Monoclinic CrSbO2F2 from first principles

The starting structure is that of SbFeO2F2 (C2/c), with Fe replaced by Cr.

Method
VASP relaxed the atoms and the lattice in PBE+U, with PBE PAW potentials (O, F, Cr_pv, Sb), a 520 eV cutoff, Gaussian smearing of 0.05 eV, U = 3.7 eV on Cr d and 5×5×4 k-points along the computed cell's own vectors. r2SCAN was run once at that geometry, with no U, from the same starting spins. Its potential for Cr has the 3p shell in the core. The spins are collinear and spin–orbit coupling is left out, so no moment has an orbital part. An atom's moment is the part within a sphere round it, so the atoms' moments needn't add up to the cell's. In a test, such moments on V to Ni lay typically 0.2 to 0.4 μB from measured ordered moments. In a test, a search of spin orders like the one below ended with antiparallel spins for three in four known antiferromagnets, and with parallel ones for seven in eight ferromagnets.

Computing times, on virtual CPUs of a shared server
Method | k-points | Work | Runs | Total CPU time
PBE+U (VASP) | 5×5×4 | 1 cell of 12 atoms, relaxed | 7 | 3 h
r2SCAN (VASP) | 5×5×4 | 1 cell of 12 atoms, fixed geometry | 1 | 64 min
A total includes any relaxation, mostly from another method's geometry, and further runs for band edges, spin states, other properties or references, whose cells and meshes can differ.

The PBE+U formation energy is against the pure elements, each relaxed by the same method but with no U on Cr. It includes the fitted corrections of Wang et al. (2021) that the Materials Project uses: −0.687 eV for each O, −0.462 eV for each F and −1.999 eV for each Cr. In a test on known compounds, such values lay typically 0.05 eV per atom from measured enthalpies, and over 0.18 in one case of ten. It doesn't show whether the crystal is stable against other compounds.

Structure
The crystal is monoclinic (C2/c). Its 12-atom cell in JSON:
{"lattice_angstrom": [[6.0383, -2.5072, 0.0452], [6.0383, 2.5072, 0.0452], [-1.2985, 0.0, 5.4173]], "species": ["O", "O", "O", "O", "F", "F", "F", "F", "Cr", "Cr", "Sb", "Sb"], "fractional": [[0.0088, 0.1865, 0.9704], [0.8135, 0.9912, 0.5296], [0.9912, 0.8135, 0.0296], [0.1865, 0.0088, 0.4704], [0.6598, 0.737, 0.1926], [0.263, 0.3402, 0.3074], [0.3402, 0.263, 0.8074], [0.737, 0.6598, 0.6926], [0.0, 0.5, 0.0], [0.5, 0.0, 0.5], [0.8165, 0.1835, 0.25], [0.1835, 0.8165, 0.75]]}

Spin moments in μB, in the same order of atoms:
PBE+U: −0.01 0.01 −0.01 0.01 0.00 0.00 0.00 0.00 2.90 −2.90 0.00 0.00
r2SCAN: 0.00 0.00 0.00 0.00 0.00 0.00 0.00 0.00 2.84 −2.84 0.00 0.00

Results
Net spin moment of the 12-atom cell: PBE+U gives 0.00 μB, r2SCAN gives 0.00 μB
Formation energy: PBE+U gives −2.446 eV/atom
Volume: PBE+U gives 13.69 Å³ per atom

In PBE+U the state given has antiparallel spins that cancel, and a gap at the computed k-points. Its spins started with sizes of 4 μB on Cr. The crystal was first relaxed from a start with parallel spins, and two other patterns of signs were then tried at that geometry. The lower lay 1 meV per atom of Cr below the first state, so it was relaxed in its turn and is the one given. The first had parallel spins, with a net moment of 6.00 μB for this cell. So small a difference leaves the true order open. The relaxation kept the symmetry of the atoms and their starting spins. Any distortions of under 0.02 Å were then averaged out.